Relaxed structures: NbRhCo4

In NbRhCo4, every Nb atom was replaced by V, Zr, Hf or Ta. Each began in the structure of NbRhCo4, and the atoms and the lattice relaxed within its symmetry.

NbRhCo4 (F-43m), spin-polarized, relaxed in HSE06:
{"group": "F-43m", "cell": {"a": 6.757}, "sites": [["Co", "16e", 0.1284, 0.1284, 0.6284], ["Nb", "4a", 0, 0, 0], ["Rh", "4c", 0.25, 0.25, 0.25]]}

VRhCo4 (F-43m), spin-polarized, relaxed in PBEsol (doubtful):
{"group": "F-43m", "cell": {"a": 6.502}, "sites": [["Co", "16e", 0.125, 0.125, 0.625], ["Rh", "4c", 0.25, 0.25, 0.25], ["V", "4a", 0, 0, 0]]}

VRhCo4 (F-43m), spin-polarized, relaxed in r2SCAN+rVV10 (doubtful):
{"group": "F-43m", "cell": {"a": 6.572}, "sites": [["Co", "16e", 0.1253, 0.1253, 0.6253], ["Rh", "4c", 0.25, 0.25, 0.25], ["V", "4a", 0, 0, 0]]}

ZrRhCo4 (F-43m), spin-polarized, relaxed in PBEsol:
{"group": "F-43m", "cell": {"a": 6.698}, "sites": [["Co", "16e", 0.1242, 0.1242, 0.6242], ["Rh", "4c", 0.25, 0.25, 0.25], ["Zr", "4a", 0, 0, 0]]}

ZrRhCo4 (F-43m), spin-polarized, relaxed in r2SCAN+rVV10:
{"group": "F-43m", "cell": {"a": 6.745}, "sites": [["Co", "16e", 0.1249, 0.1249, 0.6249], ["Rh", "4c", 0.25, 0.25, 0.25], ["Zr", "4a", 0, 0, 0]]}

ZrRhCo4 (F-43m), spin-polarized, relaxed in HSE06:
{"group": "F-43m", "cell": {"a": 6.863}, "sites": [["Co", "16e", 0.1288, 0.1288, 0.6288], ["Rh", "4c", 0.25, 0.25, 0.25], ["Zr", "4a", 0, 0, 0]]}

HfRhCo4 (F-43m), spin-polarized, relaxed in PBEsol:
{"group": "F-43m", "cell": {"a": 6.676}, "sites": [["Co", "16e", 0.1244, 0.1244, 0.6244], ["Hf", "4a", 0, 0, 0], ["Rh", "4c", 0.25, 0.25, 0.25]]}

HfRhCo4 (F-43m), spin-polarized, relaxed in r2SCAN+rVV10:
{"group": "F-43m", "cell": {"a": 6.716}, "sites": [["Co", "16e", 0.1252, 0.1252, 0.6252], ["Hf", "4a", 0, 0, 0], ["Rh", "4c", 0.25, 0.25, 0.25]]}

HfRhCo4 (F-43m), spin-polarized, relaxed in HSE06:
{"group": "F-43m", "cell": {"a": 6.836}, "sites": [["Co", "16e", 0.1288, 0.1288, 0.6288], ["Hf", "4a", 0, 0, 0], ["Rh", "4c", 0.25, 0.25, 0.25]]}

TaRhCo4 (F-43m), spin-polarized, relaxed in HSE06:
{"group": "F-43m", "cell": {"a": 6.748}, "sites": [["Co", "16e", 0.1286, 0.1286, 0.6286], ["Rh", "4c", 0.25, 0.25, 0.25], ["Ta", "4a", 0, 0, 0]]}

HfRhCo4 (F-43m), held on the lattice of NbRhCo4, spin-polarized, relaxed in r2SCAN:
{"group": "F-43m", "cell": {"a": 6.673}, "sites": [["Co", "16e", 0.125, 0.125, 0.625], ["Hf", "4a", 0, 0, 0], ["Rh", "4c", 0.25, 0.25, 0.25]]}

HfRhCo4 (F-43m), held on the lattice of NbRhCo4, spin-polarized, relaxed in PBEsol:
{"group": "F-43m", "cell": {"a": 6.596}, "sites": [["Co", "16e", 0.1244, 0.1244, 0.6244], ["Hf", "4a", 0, 0, 0], ["Rh", "4c", 0.25, 0.25, 0.25]]}

HfRhCo4 (F-43m), held on the lattice of NbRhCo4, spin-polarized, relaxed in r2SCAN+rVV10:
{"group": "F-43m", "cell": {"a": 6.652}, "sites": [["Co", "16e", 0.125, 0.125, 0.625], ["Hf", "4a", 0, 0, 0], ["Rh", "4c", 0.25, 0.25, 0.25]]}

HfRhCo4 (F-43m), held on the lattice of NbRhCo4, spin-polarized, relaxed in HSE06:
{"group": "F-43m", "cell": {"a": 6.757}, "sites": [["Co", "16e", 0.1285, 0.1285, 0.6285], ["Hf", "4a", 0, 0, 0], ["Rh", "4c", 0.25, 0.25, 0.25]]}
